Relaxed structures: GeO2

The crystal structure of GeO2 was changed from P3221 to anatase or P3121. The composition was held, and the atoms and the lattice relaxed within each structure's symmetry.

GeO2 (I41/amd), relaxed in PBE (ABINIT):
{"group": "I4_1/amd", "origin": 2, "cell": {"a": 3.751, "c": 9.155}, "sites": [["Ge", "4a", 0, 0.25, 0.875], ["O", "8e", 0, 0.25, 0.0806]]}

GeO2 (P3121), relaxed in PBEsol (VASP):
{"group": "P3_121", "cell": {"a": 4.987, "c": 5.691}, "sites": [["Ge", "3a", 0, 0.4508, "2/3"], ["O", "6c", 0.0896, 0.6952, 0.4213]]}
